Computed properties of Sr2AuSb (P4/mmm)

Sr2AuSb was modelled from Sr2AuSb (Fm-3m) by relaxing it anew from a structure of space group P4/mmm.

Structure relaxed by r2SCAN in the program VASP. Also run on that structure: the hybrid HSE06 (VASP) and RPA@r2SCAN (VASP). Relaxed separately: PBEsol (Quantum ESPRESSO).

Computing times, on virtual CPUs of a shared Intel Xeon server
Method | k-points | One run
r2SCAN (VASP) | 7×7×9 | not given
r2SCAN (GPAW) | 7×7×9 | 2.5 min on 6 CPUs
PBEsol (Quantum ESPRESSO) | 7×7×9 | not given
TPSS (VASP) | 7×7×9 | not given
HSE06 (VASP) | 6×6×8 | not given
RPA@r2SCAN (VASP) | n/a | not given
One run is the wall time to compute the 4-atom cell from scratch, at fixed geometry with those k-points, plus any analysis of its bands, orbitals and charges, which differs between methods. HSE06 (VASP) takes its exact exchange from every second k-point along each axis. The RPA's time for a cell covers about twenty starts of its program, on the primitive cell and several k-meshes, which count as one run.

The RPA's numerical error is about 5 meV per atom in a crystal with a clear gap and 15 in one without, or at times three times that, so it doesn't resolve smaller differences. The Fermi velocity is from interpolated bands, which at times puts it 10 to 20% too low. HSE06 tends to make a metal's bands too wide and its moments too large, so a GGA is often nearer to measurement. The density of states is a broadened average over interpolated bands, and can be 20% or more from the value at the Fermi level itself.

The crystal is tetragonal (P4/mmm). Its primitive cell in fractional coordinates:
a, b, c = 5.549, 5.549, 3.984 Å; α, β, γ = 90°, 90°, 90°
Sr 0 0.5 0.5
Sr 0.5 0 0.5
Sb 0.5 0.5 0
Au 0 0 0

Formation energy (eV/atom): r2SCAN gives −0.979, PBEsol gives −0.834, RPA@r2SCAN gives −0.927
Volume per atom (Å³): r2SCAN gives 30.67, PBEsol gives 29.21
Bulk modulus (GPa): PBEsol gives 42
Density of states at E_F (states/eV per atom): r2SCAN gives 0.29, HSE06 gives 0.20, PBEsol gives 0.30
Shear modulus (GPa): PBEsol gives 23
Debye temperature from elasticity (K): PBEsol gives 193
Highest phonon at Γ (cm⁻¹): PBEsol gives 149
Mean Fermi velocity (10⁵ m/s): r2SCAN gives 6.6, HSE06 gives 10.0, PBEsol gives 6.5

It has no band gap in r2SCAN. It has none in HSE06 either. GAM in the program VASP disagrees on the volume per atom, giving 33.00 Å³.

At 0 K, PBEsol finds no imaginary vibration at the zone centre, though the machine-learned potential PET-OMAD-S finds a vibration that is very soft or unstable. In r2SCAN another structure, of space group Fm-3m, lies 91 meV/atom lower. In RPA@r2SCAN (VASP), at the r2SCAN geometry, another structure, of space group Fm-3m, lies 109 meV/atom lower.